Relaxed structures: KNaLi2S2

One point defect at a time was put into KNaLi2S2: Li vacancy; K-on-Na antisite; S vacancy (site 2 of 2). The perfect cell has 24 atoms. Its lattice was held, and the atoms relaxed.

KNaLi2S2 (P4mm), relaxed in r2SCAN:
{"group": "P4mm", "cell": {"a": 4.165, "c": 6.854}, "sites": [["K", "1a", 0, 0, 0.0018], ["Li", "2c", 0, 0.5, 0.353], ["Na", "1b", 0.5, 0.5, 0.6765], ["S", "1a", 0, 0, 0.5541], ["S", "1b", 0.5, 0.5, 0.1595]]}

KNaLi2S2 (P4mm), relaxed in PBEsol:
{"group": "P4mm", "cell": {"a": 4.135, "c": 6.805}, "sites": [["K", "1a", 0, 0, 0.0015], ["Li", "2c", 0, 0.5, 0.3528], ["Na", "1b", 0.5, 0.5, 0.6789], ["S", "1a", 0, 0, 0.5541], ["S", "1b", 0.5, 0.5, 0.1578]]}

KNaLi2S2 (P4mm), relaxed in r2SCAN+D4:
{"group": "P4mm", "cell": {"a": 4.156, "c": 6.806}, "sites": [["K", "1a", 0, 0, 0.0018], ["Li", "2c", 0, 0.5, 0.3527], ["Na", "1b", 0.5, 0.5, 0.6796], ["S", "1a", 0, 0, 0.5537], ["S", "1b", 0.5, 0.5, 0.1573]]}

A neutral Li vacancy in KNaLi2S2 (P4mm), 24-atom cell, spin-polarized, relaxed in r2SCAN:
{"group": "Imm2", "cell": {"a": 8.33, "b": 8.33, "c": 13.708}, "sites": [["K", "4d", 0, 0.2559, 0.4938], ["K", "4d", 0, 0.2583, 0.9998], ["Li", "2a", 0, 0, 0.3239], ["Li", "2a", 0, 0, 0.8167], ["Li", "2b", 0, 0.5, 0.8201], ["Li", "8e", 0.2499, 0.2521, 0.8228], ["Na", "4c", 0.2294, 0.5, 0.1785], ["Na", "4c", 0.2472, 0, 0.1607], ["S", "4c", 0.235, 0, 0.9209], ["S", "4c", 0.25, 0.5, 0.9177], ["S", "4d", 0, 0.2408, 0.2222], ["S", "4d", 0, 0.2512, 0.7208]]}

A neutral Li vacancy in KNaLi2S2 (P4mm), 24-atom cell, spin-polarized, relaxed in PBEsol:
{"group": "Imm2", "cell": {"a": 8.271, "b": 8.271, "c": 13.609}, "sites": [["K", "4d", 0, 0.2562, 0.4941], ["K", "4d", 0, 0.2563, 0.9994], ["Li", "2a", 0, 0, 0.3244], ["Li", "2a", 0, 0, 0.8192], ["Li", "2b", 0, 0.5, 0.8204], ["Li", "8e", 0.2493, 0.249, 0.3229], ["Na", "4c", 0.2318, 0.5, 0.1758], ["Na", "4c", 0.2473, 0, 0.1586], ["S", "4c", 0.2376, 0, 0.922], ["S", "4c", 0.2499, 0.5, 0.9191], ["S", "4d", 0, 0.2403, 0.2221], ["S", "4d", 0, 0.2502, 0.7213]]}

A neutral Li vacancy in KNaLi2S2 (P4mm), 24-atom cell, spin-polarized, relaxed in r2SCAN+D4:
{"group": "Imm2", "cell": {"a": 8.312, "b": 8.312, "c": 13.611}, "sites": [["K", "4d", 0, 0.2419, 0], ["K", "4d", 0, 0.2432, 0.4935], ["Li", "2a", 0, 0, 0.8205], ["Li", "2b", 0, 0.5, 0.3246], ["Li", "2b", 0, 0.5, 0.8171], ["Li", "8e", 0.25, 0.2484, 0.823], ["Na", "4c", 0.2314, 0, 0.1753], ["Na", "4c", 0.2471, 0.5, 0.1593], ["S", "4c", 0.235, 0.5, 0.9222], ["S", "4c", 0.25, 0, 0.9194], ["S", "4d", 0, 0.2488, 0.7208], ["S", "4d", 0, 0.259, 0.2228]]}

A neutral K-on-Na antisite in KNaLi2S2 (P4mm), 24-atom cell, relaxed in r2SCAN:
{"group": "I4mm", "cell": {"a": 8.33, "c": 13.708}, "sites": [["K", "2a", 0, 0, 0.3985], ["K", "8c", 0.2471, 0.2471, 0.7489], ["Li", "8d", 0, 0.2488, 0.0746], ["Li", "8d", 0, 0.2512, 0.573], ["Na", "2a", 0, 0, 0.9184], ["Na", "4b", 0, 0.5, 0.4129], ["S", "2a", 0, 0, 0.1682], ["S", "2a", 0, 0, 0.6673], ["S", "4b", 0, 0.5, 0.1715], ["S", "8c", 0.2457, 0.2457, 0.9742]]}

A neutral K-on-Na antisite in KNaLi2S2 (P4mm), 24-atom cell, relaxed in PBEsol:
{"group": "I4mm", "cell": {"a": 8.271, "c": 13.609}, "sites": [["K", "2a", 0, 0, 0.3991], ["K", "8c", 0.2471, 0.2471, 0.7489], ["Li", "8d", 0, 0.2488, 0.0746], ["Li", "8d", 0, 0.2515, 0.5731], ["Na", "2a", 0, 0, 0.9167], ["Na", "4b", 0, 0.5, 0.4116], ["S", "2a", 0, 0, 0.1691], ["S", "2a", 0, 0, 0.6681], ["S", "4b", 0, 0.5, 0.1723], ["S", "8c", 0.2461, 0.2461, 0.9742]]}

A neutral K-on-Na antisite in KNaLi2S2 (P4mm), 24-atom cell, relaxed in r2SCAN+D4:
{"group": "I4mm", "cell": {"a": 8.312, "c": 13.611}, "sites": [["K", "2a", 0, 0, 0.3987], ["K", "8c", 0.2475, 0.2475, 0.7489], ["Li", "8d", 0, 0.2488, 0.0745], ["Li", "8d", 0, 0.2514, 0.5733], ["Na", "2a", 0, 0, 0.9166], ["Na", "4b", 0, 0.5, 0.4113], ["S", "2a", 0, 0, 0.1683], ["S", "2a", 0, 0, 0.6685], ["S", "4b", 0, 0.5, 0.1726], ["S", "8c", 0.2459, 0.2459, 0.9744]]}

A neutral S vacancy (site 2 of 2) in KNaLi2S2 (P4mm), 24-atom cell, relaxed in r2SCAN:
{"group": "I4mm", "cell": {"a": 8.33, "c": 13.708}, "sites": [["K", "8c", 0.2481, 0.2481, 0.7496], ["Li", "8d", 0, 0.2505, 0.0747], ["Li", "8d", 0, 0.2519, 0.5696], ["Na", "2a", 0, 0, 0.4098], ["Na", "2a", 0, 0, 0.9189], ["Na", "4b", 0, 0.5, 0.4094], ["S", "2a", 0, 0, 0.1714], ["S", "4b", 0, 0.5, 0.1706], ["S", "8c", 0.2498, 0.2498, 0.4742]]}

A neutral S vacancy (site 2 of 2) in KNaLi2S2 (P4mm), 24-atom cell, relaxed in PBEsol:
{"group": "I4mm", "cell": {"a": 8.271, "c": 13.609}, "sites": [["K", "8c", 0.2486, 0.2486, 0.75], ["Li", "8d", 0, 0.2502, 0.0746], ["Li", "8d", 0, 0.2522, 0.5699], ["Na", "2a", 0, 0, 0.4088], ["Na", "2a", 0, 0, 0.9163], ["Na", "4b", 0, 0.5, 0.4085], ["S", "2a", 0, 0, 0.1724], ["S", "4b", 0, 0.5, 0.1715], ["S", "8c", 0.2496, 0.2496, 0.4744]]}

A neutral S vacancy (site 2 of 2) in KNaLi2S2 (P4mm), 24-atom cell, relaxed in r2SCAN+D4:
{"group": "I4mm", "cell": {"a": 8.312, "c": 13.611}, "sites": [["K", "8c", 0.2476, 0.2476, 0.7495], ["Li", "8d", 0, 0.2506, 0.075], ["Li", "8d", 0, 0.2515, 0.5697], ["Na", "2a", 0, 0, 0.4082], ["Na", "2a", 0, 0, 0.9183], ["Na", "4b", 0, 0.5, 0.4082], ["S", "2a", 0, 0, 0.1727], ["S", "4b", 0, 0.5, 0.1716], ["S", "8c", 0.25, 0.25, 0.4744]]}
